Relaxed structures: ScAlN2

One point defect at a time was put into ScAlN2: Al vacancy; Sc vacancy; Al-on-Sc antisite. The perfect cell has 28 atoms. Its lattice was held, and the atoms relaxed.

A neutral Al vacancy in ScAlN2 (R-3m), 28-atom cell, spin-polarized, relaxed in PBE (VASP):
{"group": "R-3", "cell": {"a": 8.089, "c": 14.824}, "sites": [["Al", "18f", 0.0462, 0.8066, 0.6675], ["N", "6c", 0, 0, 0.2543], ["N", "18f", 0.0465, 0.8101, 0.4095], ["N", "18f", 0.0535, 0.7934, 0.9203], ["Sc", "3b", 0, 0, 0.5], ["Sc", "18f", 0.0507, 0.8168, 0.1583]]}

A neutral Al-on-Sc antisite in ScAlN2 (R-3m), 28-atom cell, relaxed in PBE (VASP):
{"group": "R-3", "cell": {"a": 8.089, "c": 14.824}, "sites": [["Al", "3a", 0, 0, 0], ["Al", "3b", 0, 0, 0.5], ["Al", "18f", 0.0495, 0.815, 0.165], ["N", "6c", 0, 0, 0.2443], ["N", "18f", 0.0469, 0.8189, 0.9124], ["N", "18f", 0.0481, 0.8087, 0.4237], ["Sc", "18f", 0.0497, 0.8083, 0.6664]]}
